Crystal record: Nb2Co4Pt3 (P-3m1)

This crystal was derived from Ti2Co4Al3 (P-3m1) by replacing Ti by Nb, then replacing Al by Pt.

PBEsol: plane-wave DFT (VASP), gave the structure
HSE06: hybrid DFT (our DFT code), at the PBEsol geometry

Computing times, on virtual CPUs of a shared AMD EPYC server
Method | k-points | One run
PBEsol (VASP) | 9×9×4 | not given
r2SCAN (our DFT code) | 9×9×4 | 72 s on 1 CPU
HSE06 (our DFT code) | 9×9×4 | 40 s on 16 CPUs
PBEsol+DMFT (w2dynamics) | 10×10×6 | not given
One run is the wall time to compute the 9-atom cell from scratch, at fixed geometry with those k-points, plus any analysis of its bands, orbitals and charges, which differs between methods. DMFT's k-points and times are for primitive cells, which can have fewer atoms, and one run covers its bands and all the iterations of its loop.

A machine-learned potential finds that this structure, once disturbed, distorts and gains at least 87 meV per atom. The anisotropy is the energy with the spins across an axis, as a mean over such directions, less that with them along it. Here that axis is the crystal's main axis of symmetry. It is the spin-orbit part alone, with no dipolar or shape energy, for a perfectly ordered crystal at 0 K, from the magnetic force theorem on a finer k-mesh than the one listed (in the first method, 18×18×8). In tests on 17 metals, PBEsol gave the measured sign for 16, but came within a factor of two for only 10. HSE06 tends to make a metal's bands too wide and its moments too large, so a GGA is often nearer to measurement. The spins were started parallel, and another order may lie lower.

Formation energy (eV/atom): PBEsol gives −0.206
Spin moment per atom (μB): PBEsol gives 0.43, HSE06 gives 0.83
Volume per atom (Å³): PBEsol gives 13.38
Magnetocrystalline anisotropy (positive for an easy axis), in meV/atom: PBEsol gives −0.249

It has no band gap in PBEsol, and the states at the Fermi level are mainly Co d. It has none in HSE06 either. The machine-learned potential SevenNet-l3i5 disagrees on the formation energy, giving −0.338 eV/atom. LDA in our DFT code disagrees on the spin moment per atom, giving 0.22 μB. Dynamical mean-field theory (PBEsol+DMFT in w2dynamics; U = 7.3 eV and J = 0.88 eV on Co d; U = 3 eV and J = 0.48 eV on Nb d) describes the paramagnet at 600 K. Such results depend on U and J. The paramagnet is a metal whose quasiparticles are damped, so its mass enhancement is rough. It has a mass enhancement of 2.1 and unscreened d moments of up to 1.0 μB.

At 0 K, PBEsol in our DFT code finds it unstable against strain, though r2SCAN in our DFT code finds no imaginary vibration at the zone centre.

{"space_group": "P-3m1 (No. 164)", "abc_angstrom": [4.228, 4.228, 7.782], "angles": [90, 90, 120], "sites": [["Pt", "1a", 0, 0, 0], ["Pt", "2d", 0.6667, 0.3333, 0.421], ["Nb", "2d", 0.3333, 0.6667, 0.2244], ["Co", "2c", 0, 0, 0.3452], ["Co", "2d", 0.6667, 0.3333, 0.0848]]}